Relaxed structures: C14H14N4O6

A uniaxial stress strained C14H14N4O6 along [010]. Positive strain is tensile. The atoms and the rest of the lattice relaxed, so that the only stress is the imposed one.

C14H14N4O6 (P-1), relaxed in HSE06+D3 (VASP):
{"group": "P-1", "cell": {"a": 3.75, "b": 7.429, "c": 12.332, "alpha": 85.82, "beta": 88.31, "gamma": 83.63}, "sites": [["C", "2i", 0.0032, 0.6311, 0.775], ["C", "2i", 0.0671, 0.7089, 0.2885], ["C", "2i", 0.0761, 0.4204, 0.643], ["C", "2i", 0.1341, 0.4935, 0.1515], ["C", "2i", 0.1704, 0.6664, 0.1836], ["C", "2i", 0.3076, 0.8045, 0.1023], ["C", "2i", 0.4566, 0.9306, 0.5478], ["H", "2i", 0.0377, 0.7676, 0.7941], ["H", "2i", 0.0925, 0.8393, 0.3193], ["H", "2i", 0.1778, 0.3918, 0.5625], ["H", "2i", 0.2142, 0.6838, 0.6136], ["H", "2i", 0.2149, 0.4556, 0.0708], ["H", "2i", 0.4354, 0.9652, 0.2221], ["H", "2i", 0.4872, 0.9525, 0.9119], ["N", "2i", 0.1053, 0.5853, 0.6752], ["N", "2i", 0.418, 0.9503, 0.1411], ["O", "2i", 0.3089, 0.7777, 0.0042], ["O", "2i", 0.3341, 0.7884, 0.5208], ["O", "2i", 0.4896, 0.0346, 0.3575]]}

C14H14N4O6 (P-1), relaxed in rVV10 (our DFT code):
{"group": "P-1", "cell": {"a": 3.671, "b": 7.441, "c": 12.382, "alpha": 86.47, "beta": 88.48, "gamma": 82.3}, "sites": [["C", "2i", 0, 0.6325, 0.7773], ["C", "2i", 0.0674, 0.4203, 0.6421], ["C", "2i", 0.0726, 0.7092, 0.2892], ["C", "2i", 0.1341, 0.4928, 0.1495], ["C", "2i", 0.1717, 0.6663, 0.1828], ["C", "2i", 0.3046, 0.8042, 0.1015], ["C", "2i", 0.4537, 0.9293, 0.5466], ["H", "2i", 0.0354, 0.7692, 0.7972], ["H", "2i", 0.0991, 0.8397, 0.3209], ["H", "2i", 0.1663, 0.3916, 0.5606], ["H", "2i", 0.2033, 0.6834, 0.6152], ["H", "2i", 0.2127, 0.4545, 0.068], ["H", "2i", 0.434, 0.9681, 0.222], ["H", "2i", 0.4904, 0.9511, 0.9127], ["N", "2i", 0.0981, 0.5863, 0.6758], ["N", "2i", 0.4138, 0.9523, 0.1406], ["O", "2i", 0.3048, 0.7764, 0.0026], ["O", "2i", 0.3268, 0.7885, 0.5165], ["O", "2i", 0.4926, 0.0398, 0.3567]]}

C14H14N4O6 (P-1), -2.4% uniaxial strain along [010], relaxed in HSE06+D3 (VASP):
{"group": "P-1", "cell": {"a": 3.823, "b": 7.248, "c": 12.41, "alpha": 85.72, "beta": 88.7, "gamma": 82.35}, "sites": [["C", "2i", 0.0129, 0.6331, 0.7752], ["C", "2i", 0.0658, 0.4179, 0.6435], ["C", "2i", 0.0793, 0.711, 0.2884], ["C", "2i", 0.1259, 0.4911, 0.1518], ["C", "2i", 0.1727, 0.6662, 0.1838], ["C", "2i", 0.3097, 0.8046, 0.1028], ["C", "2i", 0.4554, 0.9302, 0.5476], ["H", "2i", 0.0554, 0.7713, 0.7942], ["H", "2i", 0.1145, 0.8427, 0.3192], ["H", "2i", 0.1604, 0.3876, 0.5633], ["H", "2i", 0.1999, 0.4514, 0.0714], ["H", "2i", 0.2157, 0.6822, 0.6145], ["H", "2i", 0.4428, 0.967, 0.2213], ["H", "2i", 0.4828, 0.9506, 0.9122], ["N", "2i", 0.1062, 0.5848, 0.6758], ["N", "2i", 0.4235, 0.9519, 0.1409], ["O", "2i", 0.3073, 0.7771, 0.0054], ["O", "2i", 0.3346, 0.7859, 0.521], ["O", "2i", 0.4937, 0.0337, 0.3582]]}

C14H14N4O6 (P-1), -2.4% uniaxial strain along [010], relaxed in rVV10 (our DFT code):
{"group": "P-1", "cell": {"a": 3.737, "b": 7.264, "c": 12.47, "alpha": 86.46, "beta": 88.88, "gamma": 81.21}, "sites": [["C", "2i", 0.0114, 0.6346, 0.7772], ["C", "2i", 0.058, 0.4178, 0.6428], ["C", "2i", 0.0839, 0.7113, 0.2887], ["C", "2i", 0.1246, 0.4901, 0.1499], ["C", "2i", 0.173, 0.666, 0.1829], ["C", "2i", 0.3062, 0.8041, 0.1018], ["C", "2i", 0.4529, 0.9288, 0.5464], ["H", "2i", 0.0551, 0.7731, 0.7969], ["H", "2i", 0.1201, 0.8432, 0.3204], ["H", "2i", 0.1495, 0.3873, 0.5617], ["H", "2i", 0.196, 0.45, 0.0688], ["H", "2i", 0.2063, 0.682, 0.616], ["H", "2i", 0.4421, 0.9701, 0.2209], ["H", "2i", 0.4858, 0.9492, 0.9133], ["N", "2i", 0.1001, 0.5858, 0.6763], ["N", "2i", 0.4196, 0.9539, 0.1402], ["O", "2i", 0.3021, 0.7755, 0.0037], ["O", "2i", 0.3287, 0.7855, 0.5167], ["O", "2i", 0.4968, 0.0385, 0.3575]]}

C14H14N4O6 (P-1), -2.4% uniaxial strain along [010], relaxed in r2SCAN+D3(BJ) (our DFT code):
{"group": "P-1", "cell": {"a": 3.699, "b": 7.226, "c": 12.446, "alpha": 86.04, "beta": 89.11, "gamma": 81.84}, "sites": [["C", "2i", 0.014, 0.6361, 0.7753], ["C", "2i", 0.0603, 0.4199, 0.6429], ["C", "2i", 0.0814, 0.7102, 0.2885], ["C", "2i", 0.121, 0.4893, 0.1513], ["C", "2i", 0.1703, 0.6651, 0.1835], ["C", "2i", 0.3037, 0.8038, 0.1021], ["C", "2i", 0.4501, 0.9298, 0.5466], ["H", "2i", 0.0578, 0.7748, 0.7941], ["H", "2i", 0.1172, 0.8424, 0.3195], ["H", "2i", 0.1506, 0.39, 0.5623], ["H", "2i", 0.1911, 0.4498, 0.0707], ["H", "2i", 0.2057, 0.6862, 0.6133], ["H", "2i", 0.4418, 0.9685, 0.2201], ["H", "2i", 0.4868, 0.9497, 0.9133], ["N", "2i", 0.1018, 0.5879, 0.6753], ["N", "2i", 0.4186, 0.9533, 0.14], ["O", "2i", 0.2979, 0.7757, 0.0051], ["O", "2i", 0.3179, 0.7885, 0.5177], ["O", "2i", 0.4958, 0.038, 0.3585]]}

C14H14N4O6 (P-1), -1.2% uniaxial strain along [010], relaxed in HSE06+D3 (VASP):
{"group": "P-1", "cell": {"a": 3.779, "b": 7.338, "c": 12.379, "alpha": 85.89, "beta": 88.45, "gamma": 83.13}, "sites": [["C", "2i", 0.0078, 0.6326, 0.7752], ["C", "2i", 0.0698, 0.4197, 0.6432], ["C", "2i", 0.0738, 0.7098, 0.2885], ["C", "2i", 0.1298, 0.4921, 0.1515], ["C", "2i", 0.1715, 0.6662, 0.1836], ["C", "2i", 0.3081, 0.8047, 0.1025], ["C", "2i", 0.4554, 0.9304, 0.5476], ["H", "2i", 0.0464, 0.77, 0.7943], ["H", "2i", 0.1043, 0.8408, 0.3193], ["H", "2i", 0.1673, 0.3904, 0.5627], ["H", "2i", 0.2067, 0.4533, 0.0708], ["H", "2i", 0.2132, 0.6837, 0.614], ["H", "2i", 0.4397, 0.9663, 0.2216], ["H", "2i", 0.4848, 0.9514, 0.9121], ["N", "2i", 0.1046, 0.5857, 0.6755], ["N", "2i", 0.4209, 0.9513, 0.141], ["O", "2i", 0.3066, 0.7776, 0.0048], ["O", "2i", 0.3325, 0.7873, 0.5206], ["O", "2i", 0.4921, 0.0343, 0.358]]}

C14H14N4O6 (P-1), -1.2% uniaxial strain along [010], relaxed in rVV10 (our DFT code):
{"group": "P-1", "cell": {"a": 3.7, "b": 7.353, "c": 12.428, "alpha": 86.54, "beta": 88.66, "gamma": 81.82}, "sites": [["C", "2i", 0.0054, 0.6338, 0.7774], ["C", "2i", 0.0627, 0.4191, 0.6425], ["C", "2i", 0.078, 0.7103, 0.2889], ["C", "2i", 0.1294, 0.4914, 0.1496], ["C", "2i", 0.1721, 0.6663, 0.1828], ["C", "2i", 0.3048, 0.8043, 0.1016], ["C", "2i", 0.4534, 0.929, 0.5465], ["H", "2i", 0.0448, 0.7714, 0.7973], ["H", "2i", 0.1092, 0.8417, 0.3207], ["H", "2i", 0.1579, 0.3896, 0.5612], ["H", "2i", 0.2041, 0.683, 0.6157], ["H", "2i", 0.2043, 0.4522, 0.0682], ["H", "2i", 0.4386, 0.9692, 0.2214], ["H", "2i", 0.4877, 0.9501, 0.913], ["N", "2i", 0.0987, 0.5863, 0.6762], ["N", "2i", 0.417, 0.9532, 0.1403], ["O", "2i", 0.302, 0.7762, 0.0031], ["O", "2i", 0.327, 0.7871, 0.5166], ["O", "2i", 0.4937, 0.0392, 0.3572]]}

C14H14N4O6 (P-1), -1.2% uniaxial strain along [010], relaxed in r2SCAN+D3(BJ) (our DFT code):
{"group": "P-1", "cell": {"a": 3.665, "b": 7.315, "c": 12.401, "alpha": 86.07, "beta": 88.91, "gamma": 82.43}, "sites": [["C", "2i", 0.0087, 0.635, 0.7754], ["C", "2i", 0.0647, 0.4213, 0.6426], ["C", "2i", 0.0759, 0.709, 0.2888], ["C", "2i", 0.1254, 0.4906, 0.1511], ["C", "2i", 0.1696, 0.6652, 0.1835], ["C", "2i", 0.3029, 0.8038, 0.1019], ["C", "2i", 0.4506, 0.93, 0.5467], ["H", "2i", 0.0484, 0.7728, 0.7943], ["H", "2i", 0.1071, 0.8405, 0.3198], ["H", "2i", 0.1583, 0.3925, 0.5617], ["H", "2i", 0.199, 0.4522, 0.0702], ["H", "2i", 0.2041, 0.6871, 0.6129], ["H", "2i", 0.4383, 0.9674, 0.2206], ["H", "2i", 0.4887, 0.9508, 0.913], ["N", "2i", 0.1007, 0.5883, 0.6751], ["N", "2i", 0.4162, 0.9524, 0.1402], ["O", "2i", 0.2986, 0.7762, 0.0045], ["O", "2i", 0.3166, 0.79, 0.5176], ["O", "2i", 0.4932, 0.0388, 0.3582]]}

C14H14N4O6 (P-1), +1.2% uniaxial strain along [010], relaxed in HSE06+D3 (VASP):
{"group": "P-1", "cell": {"a": 3.727, "b": 7.518, "c": 12.28, "alpha": 85.74, "beta": 88.15, "gamma": 84.16}, "sites": [["C", "2i", 0.0004, 0.3701, 0.225], ["C", "2i", 0.0608, 0.7073, 0.2888], ["C", "2i", 0.0813, 0.4223, 0.6425], ["C", "2i", 0.1369, 0.4949, 0.1512], ["C", "2i", 0.1689, 0.6662, 0.1835], ["C", "2i", 0.3062, 0.8043, 0.102], ["C", "2i", 0.4566, 0.9308, 0.5479], ["H", "2i", 0.0299, 0.7653, 0.7942], ["H", "2i", 0.0813, 0.8367, 0.3195], ["H", "2i", 0.1856, 0.395, 0.5617], ["H", "2i", 0.2141, 0.6847, 0.613], ["H", "2i", 0.2207, 0.4581, 0.0702], ["H", "2i", 0.4304, 0.9636, 0.2226], ["H", "2i", 0.4904, 0.9539, 0.9116], ["N", "2i", 0.1056, 0.5858, 0.6748], ["N", "2i", 0.4143, 0.949, 0.1413], ["O", "2i", 0.3101, 0.7781, 0.0034], ["O", "2i", 0.3336, 0.79, 0.5205], ["O", "2i", 0.4897, 0.0355, 0.357]]}

C14H14N4O6 (P-1), +1.2% uniaxial strain along [010], relaxed in rVV10 (our DFT code):
{"group": "P-1", "cell": {"a": 3.648, "b": 7.532, "c": 12.328, "alpha": 86.36, "beta": 88.38, "gamma": 82.81}, "sites": [["C", "2i", 0.0039, 0.3692, 0.223], ["C", "2i", 0.066, 0.7082, 0.2894], ["C", "2i", 0.0734, 0.4212, 0.6417], ["C", "2i", 0.1378, 0.4943, 0.1495], ["C", "2i", 0.1703, 0.6666, 0.1828], ["C", "2i", 0.3038, 0.8041, 0.1012], ["C", "2i", 0.4545, 0.9293, 0.5467], ["H", "2i", 0.0279, 0.7665, 0.7969], ["H", "2i", 0.0877, 0.8379, 0.3211], ["H", "2i", 0.1757, 0.3934, 0.56], ["H", "2i", 0.2037, 0.6834, 0.6146], ["H", "2i", 0.22, 0.457, 0.0678], ["H", "2i", 0.4281, 0.9671, 0.2226], ["H", "2i", 0.4939, 0.9522, 0.9125], ["N", "2i", 0.0988, 0.5859, 0.6753], ["N", "2i", 0.4097, 0.9513, 0.1407], ["O", "2i", 0.3075, 0.7765, 0.0019], ["O", "2i", 0.3272, 0.7898, 0.5163], ["O", "2i", 0.4907, 0.041, 0.3562]]}

C14H14N4O6 (P-1), +1.2% uniaxial strain along [010], relaxed in r2SCAN+D3(BJ) (our DFT code):
{"group": "P-1", "cell": {"a": 3.614, "b": 7.493, "c": 12.301, "alpha": 86.01, "beta": 88.44, "gamma": 83.48}, "sites": [["C", "2i", 0.0004, 0.3677, 0.2246], ["C", "2i", 0.0643, 0.7064, 0.2894], ["C", "2i", 0.0747, 0.4241, 0.6416], ["C", "2i", 0.1336, 0.4935, 0.1507], ["C", "2i", 0.1677, 0.6653, 0.1834], ["C", "2i", 0.3017, 0.8034, 0.1015], ["C", "2i", 0.4518, 0.9302, 0.547], ["H", "2i", 0.0317, 0.768, 0.7947], ["H", "2i", 0.0866, 0.836, 0.3206], ["H", "2i", 0.1751, 0.3973, 0.5602], ["H", "2i", 0.2036, 0.6883, 0.6117], ["H", "2i", 0.2144, 0.4571, 0.0692], ["H", "2i", 0.4298, 0.9646, 0.2218], ["H", "2i", 0.4927, 0.9535, 0.9125], ["N", "2i", 0.1006, 0.5885, 0.6744], ["N", "2i", 0.4111, 0.9499, 0.1406], ["O", "2i", 0.3021, 0.7769, 0.0032], ["O", "2i", 0.3157, 0.7928, 0.5173], ["O", "2i", 0.4889, 0.0406, 0.3572]]}

C14H14N4O6 (P-1), +2.4% uniaxial strain along [010], relaxed in HSE06+D3 (VASP):
{"group": "P-1", "cell": {"a": 3.703, "b": 7.608, "c": 12.227, "alpha": 85.72, "beta": 87.9, "gamma": 84.73}, "sites": [["C", "2i", 0.0048, 0.3716, 0.2251], ["C", "2i", 0.0532, 0.7063, 0.289], ["C", "2i", 0.088, 0.4234, 0.6421], ["C", "2i", 0.141, 0.4965, 0.1512], ["C", "2i", 0.1671, 0.6665, 0.1834], ["C", "2i", 0.3049, 0.8042, 0.1017], ["C", "2i", 0.4574, 0.9308, 0.5479], ["H", "2i", 0.0218, 0.7628, 0.7941], ["H", "2i", 0.0683, 0.8348, 0.3196], ["H", "2i", 0.1961, 0.3971, 0.5611], ["H", "2i", 0.2145, 0.6852, 0.6124], ["H", "2i", 0.229, 0.4606, 0.07], ["H", "2i", 0.4254, 0.9624, 0.2232], ["H", "2i", 0.4926, 0.9551, 0.9114], ["N", "2i", 0.1063, 0.5857, 0.6744], ["N", "2i", 0.4111, 0.9479, 0.1415], ["O", "2i", 0.3112, 0.7785, 0.0027], ["O", "2i", 0.3339, 0.7911, 0.5202], ["O", "2i", 0.4874, 0.0366, 0.3565]]}

C14H14N4O6 (P-1), +2.4% uniaxial strain along [010], relaxed in rVV10 (our DFT code):
{"group": "P-1", "cell": {"a": 3.628, "b": 7.622, "c": 12.267, "alpha": 86.27, "beta": 88.26, "gamma": 83.42}, "sites": [["C", "2i", 0.0102, 0.3703, 0.2234], ["C", "2i", 0.0574, 0.7074, 0.2894], ["C", "2i", 0.0805, 0.4221, 0.6413], ["C", "2i", 0.1432, 0.4956, 0.1496], ["C", "2i", 0.1685, 0.6667, 0.1827], ["C", "2i", 0.3023, 0.804, 0.1009], ["C", "2i", 0.4549, 0.9292, 0.5467], ["H", "2i", 0.0164, 0.7646, 0.7963], ["H", "2i", 0.0722, 0.8365, 0.3208], ["H", "2i", 0.1872, 0.3951, 0.5595], ["H", "2i", 0.2029, 0.6838, 0.6137], ["H", "2i", 0.2299, 0.459, 0.0678], ["H", "2i", 0.4225, 0.9656, 0.2232], ["H", "2i", 0.4966, 0.9534, 0.9123], ["N", "2i", 0.0985, 0.5859, 0.6747], ["N", "2i", 0.406, 0.9502, 0.1409], ["O", "2i", 0.3088, 0.777, 0.001], ["O", "2i", 0.3267, 0.7912, 0.5157], ["O", "2i", 0.489, 0.0426, 0.3556]]}

C14H14N4O6 (P-1), +2.4% uniaxial strain along [010], relaxed in r2SCAN+D3(BJ) (our DFT code):
{"group": "P-1", "cell": {"a": 3.596, "b": 7.584, "c": 12.237, "alpha": 85.95, "beta": 88.22, "gamma": 84.06}, "sites": [["C", "2i", 0.0056, 0.369, 0.2247], ["C", "2i", 0.0558, 0.7053, 0.2896], ["C", "2i", 0.0819, 0.4253, 0.6412], ["C", "2i", 0.1379, 0.4949, 0.1505], ["C", "2i", 0.1656, 0.6655, 0.1833], ["C", "2i", 0.3001, 0.8033, 0.1012], ["C", "2i", 0.4521, 0.9302, 0.5471], ["H", "2i", 0.0217, 0.7658, 0.7946], ["H", "2i", 0.0719, 0.8341, 0.3207], ["H", "2i", 0.1861, 0.3996, 0.5595], ["H", "2i", 0.2034, 0.6889, 0.611], ["H", "2i", 0.2229, 0.4595, 0.0689], ["H", "2i", 0.4238, 0.9631, 0.2225], ["H", "2i", 0.4957, 0.9548, 0.9122], ["N", "2i", 0.1009, 0.5886, 0.6739], ["N", "2i", 0.407, 0.9487, 0.1408], ["O", "2i", 0.3037, 0.7772, 0.0023], ["O", "2i", 0.3154, 0.7941, 0.5169], ["O", "2i", 0.4877, 0.0419, 0.3566]]}

C14H14N4O6 (P-1), +2.4% uniaxial strain along [010], other dimensions held, relaxed in HSE06+D3 (VASP):
{"group": "P-1", "cell": {"a": 3.749, "b": 7.606, "c": 12.341, "alpha": 85.79, "beta": 88.14, "gamma": 83.39}, "sites": [["C", "2i", 0.0032, 0.3729, 0.2249], ["C", "2i", 0.0615, 0.7049, 0.29], ["C", "2i", 0.0802, 0.4233, 0.6423], ["C", "2i", 0.1388, 0.4966, 0.1522], ["C", "2i", 0.1693, 0.6657, 0.1848], ["C", "2i", 0.3054, 0.8024, 0.1037], ["C", "2i", 0.4601, 0.9325, 0.5488], ["H", "2i", 0.0263, 0.7605, 0.7952], ["H", "2i", 0.0814, 0.8321, 0.3216], ["H", "2i", 0.1851, 0.396, 0.5619], ["H", "2i", 0.2136, 0.6835, 0.6154], ["H", "2i", 0.2227, 0.4604, 0.0714], ["H", "2i", 0.4254, 0.9613, 0.2239], ["H", "2i", 0.4965, 0.9594, 0.9098], ["N", "2i", 0.1038, 0.5847, 0.6751], ["N", "2i", 0.4098, 0.9457, 0.143], ["O", "2i", 0.3118, 0.7769, 0.0057], ["O", "2i", 0.3392, 0.792, 0.5241], ["O", "2i", 0.4818, 0.0307, 0.3575]]}

C14H14N4O6 (P-1), +2.4% uniaxial strain along [010], other dimensions held, relaxed in rVV10 (our DFT code):
{"group": "P-1", "cell": {"a": 3.672, "b": 7.621, "c": 12.383, "alpha": 86.4, "beta": 88.43, "gamma": 82.13}, "sites": [["C", "2i", 0.0072, 0.3725, 0.2226], ["C", "2i", 0.0673, 0.7064, 0.2902], ["C", "2i", 0.0714, 0.4216, 0.6417], ["C", "2i", 0.1397, 0.4965, 0.1501], ["C", "2i", 0.1713, 0.6665, 0.1837], ["C", "2i", 0.3035, 0.8028, 0.1025], ["C", "2i", 0.4578, 0.9308, 0.5476], ["H", "2i", 0.0232, 0.7613, 0.7981], ["H", "2i", 0.0885, 0.834, 0.3226], ["H", "2i", 0.1741, 0.3937, 0.5605], ["H", "2i", 0.2026, 0.6814, 0.617], ["H", "2i", 0.2215, 0.4599, 0.0686], ["H", "2i", 0.422, 0.9656, 0.2234], ["H", "2i", 0.499, 0.0434, 0.0888], ["N", "2i", 0.0961, 0.5842, 0.6758], ["N", "2i", 0.4043, 0.949, 0.142], ["O", "2i", 0.3112, 0.7756, 0.0036], ["O", "2i", 0.3341, 0.7913, 0.5197], ["O", "2i", 0.4852, 0.0361, 0.3565]]}

C14H14N4O6 (P-1), +2.4% uniaxial strain along [010], other dimensions held, relaxed in r2SCAN+D3(BJ) (our DFT code):
{"group": "P-1", "cell": {"a": 3.638, "b": 7.582, "c": 12.356, "alpha": 86.0, "beta": 88.63, "gamma": 82.81}, "sites": [["C", "2i", 0.0037, 0.3706, 0.2249], ["C", "2i", 0.0642, 0.7045, 0.2904], ["C", "2i", 0.074, 0.4245, 0.6414], ["C", "2i", 0.1353, 0.4951, 0.1519], ["C", "2i", 0.1678, 0.6649, 0.1847], ["C", "2i", 0.3005, 0.8017, 0.1032], ["C", "2i", 0.4549, 0.9317, 0.5478], ["H", "2i", 0.0267, 0.7633, 0.7949], ["H", "2i", 0.0851, 0.8322, 0.3221], ["H", "2i", 0.1751, 0.3975, 0.5606], ["H", "2i", 0.2035, 0.6865, 0.6138], ["H", "2i", 0.216, 0.4592, 0.0708], ["H", "2i", 0.4225, 0.9628, 0.2231], ["H", "2i", 0.4986, 0.0416, 0.0893], ["N", "2i", 0.0985, 0.587, 0.6743], ["N", "2i", 0.4042, 0.9472, 0.1423], ["O", "2i", 0.3055, 0.7754, 0.0054], ["O", "2i", 0.3229, 0.7942, 0.5204], ["O", "2i", 0.4842, 0.036, 0.3575]]}
